Tetragonal Ag3BiO4 from first principles

This crystal was derived from Cu3NbO4 (I-42m) by replacing Cu by Ag, then replacing Nb by Bi.

How was it computed?
Structure relaxed by r2SCAN in our DFT code. Relaxed separately: PBEsol (GPAW) and the machine-learned potential PET-OMat-S.

Computing times, on virtual CPUs of a shared Intel Xeon server
Method | k-points | One run
r2SCAN (our DFT code) | 7×7×7 | 2.1 min on 1 CPU
r2SCAN (VASP) | 7×7×7 | not given
PBEsol (GPAW) | 7×7×7 | not given
r2SCAN+rVV10 (our DFT code) | 7×7×7 | 46 s on 1 CPU
MS1 (VASP) | 7×7×7 | not given
M06-2X (VASP) | 4×4×4 | not given
PET-OMat-S | n/a | under 1 s on 1 CPU
One run is the wall time to compute the 8-atom cell from scratch, at fixed geometry with those k-points, plus any analysis of its bands, orbitals and charges, which differs between methods.

A machine-learned potential finds that this structure, once disturbed, distorts and gains at least 8 meV per atom.

Where are the atoms?
The crystal is tetragonal (I-42m). Its primitive cell in JSON:
{"lattice_angstrom": [[-2.5733, 2.5733, 5.2111], [2.5733, -2.5733, 5.2111], [2.5733, 2.5733, -5.2111]], "species": ["O", "O", "O", "O", "Ag", "Ag", "Ag", "Bi"], "fractional": [[0.1576, 0.613, 0.0], [0.387, 0.387, 0.5447], [0.613, 0.1576, 0.0], [0.8424, 0.8424, 0.4553], [0.0, 0.0, 0.0], [0.25, 0.75, 0.5], [0.75, 0.25, 0.5], [0.5, 0.5, 0.0]]}

What does the calculation predict?
Property | r2SCAN | PBEsol | PET-OMat-S
Formation energy (eV/atom) | −0.337 | −0.253 | n/a
Volume per atom (Å³) | 17.25 | 16.79 | 17.94

It has no band gap in r2SCAN. M06-2X typically makes a semiconductor's gap 2.3 eV too wide. The hybrid M06-2X in the program VASP disagrees on the band gap, giving 2.81 eV. The hybrid HSE06 in our DFT code has no result, as its electronic state failed the program's own checks. The hybrid HSE06 in the program VASP has no result, as it failed a test of convergence.

What is known of its stability?
At 0 K, PET-OMat-S finds a vibration that is very soft or unstable.